Relaxed structures: Lu2TaNbO8

One point defect at a time was put into Lu2TaNbO8: Lu vacancy (site 2 of 2); Nb-on-Lu antisite (site 2 of 2). The perfect cell has 24 atoms. Its lattice was held, and the atoms relaxed.

A neutral Nb-on-Lu antisite (site 2 of 2) in Lu2TaNbO8 (P2), 24-atom cell, spin-polarized, relaxed in PBEsol (VASP):
24
Lattice="4.5138 0 5.1777 -5.0519 5.357 0.0243 -5.0519 -5.357 0.0243" pbc="T T T"
Nb -5.052 -1.158 0.024
Nb -2.502 1.601 0.018
Lu -5.052 4.093 0.024
O -6.328 0.372 0.741
O -1.347 0.391 0.848
O -3.854 -2.976 1.283
O -6.479 -2.305 1.333
O -3.824 2.356 1.298
O -1.455 -2.378 1.369
O -4.042 -0.445 1.767
O 1.084 -0.391 1.789
Ta -2.795 -1.627 2.613
Lu -5.341 1.26 2.609
Lu -0.249 1.26 2.618
Ta -2.795 3.724 2.613
O -6.674 -0.391 3.437
O -1.548 -0.445 3.459
O -1.736 -2.976 3.943
O -4.135 -2.378 3.857
O 0.889 -2.305 3.893
O -1.766 2.356 3.928
O -4.243 0.391 4.379
O 0.738 0.372 4.485
Nb -3.088 1.601 5.208
